Relaxed structures: In2AlGaSSe3

In In2AlGaSSe3, one Al atom in 4 was replaced by Fe or Ge. All runs used one cell of 32 atoms, in which the atoms and the lattice relaxed.

In2AlGaSSe3 (P3m1), relaxed in PBE+D3(BJ):
{"group": "P3m1", "cell": {"a": 3.832, "c": 16.388}, "sites": [["Al", "1b", "1/3", "2/3", 0.1591], ["Ga", "1a", 0, 0, 0.6685], ["In", "1a", 0, 0, 0.8282], ["In", "1b", "1/3", "2/3", 0.3213], ["S", "1a", 0, 0, 0.1036], ["Se", "1a", 0, 0, 0.4072], ["Se", "1b", "1/3", "2/3", 0.5983], ["Se", "1b", "1/3", "2/3", 0.9138]]}

Fe substituting for Al in In2AlGaSSe3 (P3m1), 1 in 4, spin-polarized, relaxed in PBE+D3(BJ):
{"group": "P3m1", "cell": {"a": 7.716, "c": 15.988}, "sites": [["Al", "3d", 0.5008, 0.0017, 0.1569], ["Fe", "1a", 0, 0, 0.136], ["Ga", "1c", "2/3", "1/3", 0.6679], ["Ga", "3d", 0.167, 0.3339, 0.6685], ["In", "1a", 0, 0, 0.3067], ["In", "1c", "2/3", "1/3", 0.8325], ["In", "3d", 0.1672, 0.3345, 0.8322], ["In", "3d", 0.5038, 0.0076, 0.3218], ["S", "1c", "2/3", "1/3", 0.1005], ["S", "3d", 0.1677, 0.3354, 0.1108], ["Se", "1a", 0, 0, 0.5981], ["Se", "1a", 0, 0, 0.918], ["Se", "1c", "2/3", "1/3", 0.414], ["Se", "3d", 0.0003, 0.5001, 0.9191], ["Se", "3d", 0.0006, 0.5003, 0.5971], ["Se", "3d", 0.1618, 0.3237, 0.4021]]}

Ge substituting for Al in In2AlGaSSe3 (P3m1), 1 in 4, spin-polarized, relaxed in PBE+D3(BJ):
{"group": "P3m1", "cell": {"a": 7.722, "c": 16.327}, "sites": [["Al", "3d", 0.0042, 0.5021, 0.1575], ["Ga", "1c", "2/3", "1/3", 0.6679], ["Ga", "3d", 0.1666, 0.3331, 0.6686], ["Ge", "1a", 0, 0, 0.1585], ["In", "1a", 0, 0, 0.3306], ["In", "1c", "2/3", "1/3", 0.8283], ["In", "3d", 0.1664, 0.3327, 0.8291], ["In", "3d", 0.5016, 0.0032, 0.3198], ["S", "1c", "2/3", "1/3", 0.1051], ["S", "3d", 0.1747, 0.3495, 0.1017], ["Se", "1a", 0, 0, 0.5986], ["Se", "1a", 0, 0, 0.9144], ["Se", "1c", "2/3", "1/3", 0.4074], ["Se", "3d", 0.0006, 0.5003, 0.5986], ["Se", "3d", 0.1703, 0.3406, 0.4076], ["Se", "3d", 0.5003, 0.0006, 0.9134]]}
